Relaxed structures: HgTlCl

In HgTlCl, a fraction x of the Hg atoms was replaced by Cd. Every composition used one cell of 12 atoms with 4 of these sites, and the atoms and the lattice relaxed.

HgTlCl (P4/nmm), relaxed in r2SCAN (our DFT code):
{"group": "P4/nmm", "origin": 2, "cell": {"a": 4.495, "c": 9.021}, "sites": [["Cl", "2c", 0.25, 0.25, 0.6433], ["Hg", "2a", 0.25, 0.75, 0], ["Tl", "2c", 0.25, 0.25, 0.3143]]}

HgTlCl (P4/nmm), relaxed in PBEsol (our DFT code):
{"group": "P4/nmm", "origin": 2, "cell": {"a": 4.355, "c": 8.895}, "sites": [["Cl", "2c", 0.25, 0.25, 0.3584], ["Hg", "2a", 0.25, 0.75, 0], ["Tl", "2c", 0.25, 0.25, 0.6903]]}

HgTlCl (P4/nmm), relaxed in HSE06 (our DFT code):
{"group": "P4/nmm", "origin": 2, "cell": {"a": 4.566, "c": 9.401}, "sites": [["Cl", "2c", 0.25, 0.25, 0.6389], ["Hg", "2a", 0.25, 0.75, 0], ["Tl", "2c", 0.25, 0.25, 0.324]]}

HgTlCl (P4/nmm), relaxed in HSE12 (our DFT code):
{"group": "P4/nmm", "origin": 2, "cell": {"a": 4.553, "c": 9.339}, "sites": [["Cl", "2c", 0.25, 0.25, 0.6387], ["Hg", "2a", 0.25, 0.75, 0], ["Tl", "2c", 0.25, 0.25, 0.3226]]}

HgTlCl (P4/nmm), relaxed in LDA (CP2K):
{"group": "P4/nmm", "origin": 2, "cell": {"a": 4.269, "c": 8.752}, "sites": [["Cl", "2c", 0.25, 0.25, 0.6409], ["Hg", "2a", 0.25, 0.75, 0], ["Tl", "2c", 0.25, 0.25, 0.3059]]}

CdHg3Tl4Cl4 (I-42m), relaxed in PBEsol (our DFT code):
{"group": "I-42m", "cell": {"a": 6.072, "c": 18.195}, "sites": [["Cd", "2b", 0, 0, 0.5], ["Cl", "8i", 0.2475, 0.2475, 0.6823], ["Hg", "2a", 0, 0, 0], ["Hg", "4c", 0, 0.5, 0], ["Tl", "8i", 0.2474, 0.2474, 0.8456]]}

CdHg3Tl4Cl4 (I-42m), relaxed in HSE06 (our DFT code):
{"group": "I-42m", "cell": {"a": 6.271, "c": 19.411}, "sites": [["Cd", "2b", 0, 0, 0.5], ["Cl", "8i", 0.2477, 0.2477, 0.6839], ["Hg", "2a", 0, 0, 0], ["Hg", "4c", 0, 0.5, 0], ["Tl", "8i", 0.248, 0.248, 0.8387]]}

CdHg3Tl4Cl4 (I-42m), relaxed in HSE12 (our DFT code):
{"group": "I-42m", "cell": {"a": 6.252, "c": 19.338}, "sites": [["Cd", "2b", 0, 0, 0.5], ["Cl", "8i", 0.2476, 0.2476, 0.6844], ["Hg", "2a", 0, 0, 0], ["Hg", "4c", 0, 0.5, 0], ["Tl", "8i", 0.2479, 0.2479, 0.8393]]}

CdHgTl2Cl2 (P-4m2), relaxed in r2SCAN (our DFT code):
{"group": "P-4m2", "cell": {"a": 4.352, "c": 9.398}, "sites": [["Cd", "1a", 0, 0, 0], ["Cl", "2g", 0, 0.5, 0.3683], ["Hg", "1b", 0.5, 0.5, 0], ["Tl", "2g", 0, 0.5, 0.6879]]}

CdHgTl2Cl2 (P-4m2), relaxed in PBEsol (our DFT code):
{"group": "P-4m2", "cell": {"a": 4.28, "c": 9.119}, "sites": [["Cd", "1a", 0, 0, 0], ["Cl", "2g", 0, 0.5, 0.366], ["Hg", "1b", 0.5, 0.5, 0], ["Tl", "2g", 0, 0.5, 0.6921]]}

CdHgTl2Cl2 (P-4m2), relaxed in HSE06 (our DFT code):
{"group": "P-4m2", "cell": {"a": 4.421, "c": 9.686}, "sites": [["Cd", "1a", 0, 0, 0], ["Cl", "2g", 0, 0.5, 0.3681], ["Hg", "1b", 0.5, 0.5, 0], ["Tl", "2g", 0, 0.5, 0.6789]]}

CdHgTl2Cl2 (P-4m2), relaxed in HSE12 (our DFT code):
{"group": "P-4m2", "cell": {"a": 4.409, "c": 9.658}, "sites": [["Cd", "1a", 0, 0, 0], ["Cl", "2g", 0, 0.5, 0.3693], ["Hg", "1b", 0.5, 0.5, 0], ["Tl", "2g", 0, 0.5, 0.6798]]}

CdHgTl2Cl2 (P-4m2), relaxed in LDA (CP2K):
{"group": "P-4m2", "cell": {"a": 4.221, "c": 8.931}, "sites": [["Cd", "1a", 0, 0, 0], ["Cl", "2g", 0, 0.5, 0.366], ["Hg", "1b", 0.5, 0.5, 0], ["Tl", "2g", 0, 0.5, 0.6952]]}

Cd3HgTl4Cl4 (I-42m), relaxed in PBEsol (our DFT code):
{"group": "I-42m", "cell": {"a": 6.07, "c": 18.139}, "sites": [["Cd", "2b", 0, 0, 0.5], ["Cd", "4c", 0, 0.5, 0], ["Cl", "8i", 0.2481, 0.2481, 0.3178], ["Hg", "2a", 0, 0, 0], ["Tl", "8i", 0.2484, 0.2484, 0.1537]]}

Cd3HgTl4Cl4 (I-42m), relaxed in HSE06 (our DFT code):
{"group": "I-42m", "cell": {"a": 6.269, "c": 19.257}, "sites": [["Cd", "2b", 0, 0, 0.5], ["Cd", "4c", 0, 0.5, 0], ["Cl", "8i", 0.248, 0.248, 0.3167], ["Hg", "2a", 0, 0, 0], ["Tl", "8i", 0.2486, 0.2486, 0.1603]]}

Cd3HgTl4Cl4 (I-42m), relaxed in HSE12 (our DFT code):
{"group": "I-42m", "cell": {"a": 6.251, "c": 19.217}, "sites": [["Cd", "2b", 0, 0, 0.5], ["Cd", "4c", 0, 0.5, 0], ["Cl", "8i", 0.2477, 0.2477, 0.3161], ["Hg", "2a", 0, 0, 0], ["Tl", "8i", 0.2482, 0.2482, 0.16]]}

CdTlCl (P4/nmm), relaxed in r2SCAN (our DFT code):
{"group": "P4/nmm", "origin": 2, "cell": {"a": 4.351, "c": 9.409}, "sites": [["Cd", "2a", 0.25, 0.75, 0], ["Cl", "2c", 0.25, 0.25, 0.3692], ["Tl", "2c", 0.25, 0.25, 0.6884]]}

CdTlCl (P4/nmm), relaxed in PBEsol (our DFT code):
{"group": "P4/nmm", "origin": 2, "cell": {"a": 4.293, "c": 9.055}, "sites": [["Cd", "2a", 0.25, 0.75, 0], ["Cl", "2c", 0.25, 0.25, 0.6355], ["Tl", "2c", 0.25, 0.25, 0.3069]]}

CdTlCl (P4/nmm), relaxed in HSE06 (our DFT code):
{"group": "P4/nmm", "origin": 2, "cell": {"a": 4.431, "c": 9.615}, "sites": [["Cd", "2a", 0.25, 0.75, 0], ["Cl", "2c", 0.25, 0.25, 0.6338], ["Tl", "2c", 0.25, 0.25, 0.3199]]}

CdTlCl (P4/nmm), relaxed in HSE12 (our DFT code):
{"group": "P4/nmm", "origin": 2, "cell": {"a": 4.416, "c": 9.614}, "sites": [["Cd", "2a", 0.25, 0.75, 0], ["Cl", "2c", 0.25, 0.25, 0.368], ["Tl", "2c", 0.25, 0.25, 0.6805]]}

CdTlCl (P4/nmm), relaxed in LDA (CP2K):
{"group": "P4/nmm", "origin": 2, "cell": {"a": 4.23, "c": 8.917}, "sites": [["Cd", "2a", 0.25, 0.75, 0], ["Cl", "2c", 0.25, 0.25, 0.6344], ["Tl", "2c", 0.25, 0.25, 0.3048]]}
